Relaxed structures: Ta2MoZn

In Ta2MoZn, every Zn atom was replaced by Li, Cd or Hg. Each began in the structure of Ta2MoZn, and the atoms and the lattice relaxed within its symmetry.

Ta2MoLi (Fm-3m), held on the lattice of Ta2MoZn, relaxed in PBEsol:
{"group": "Fm-3m", "cell": {"a": 6.363}, "sites": [["Li", "4a", 0, 0, 0], ["Mo", "4b", 0, 0, 0.5], ["Ta", "8c", 0.25, 0.25, 0.25]]}
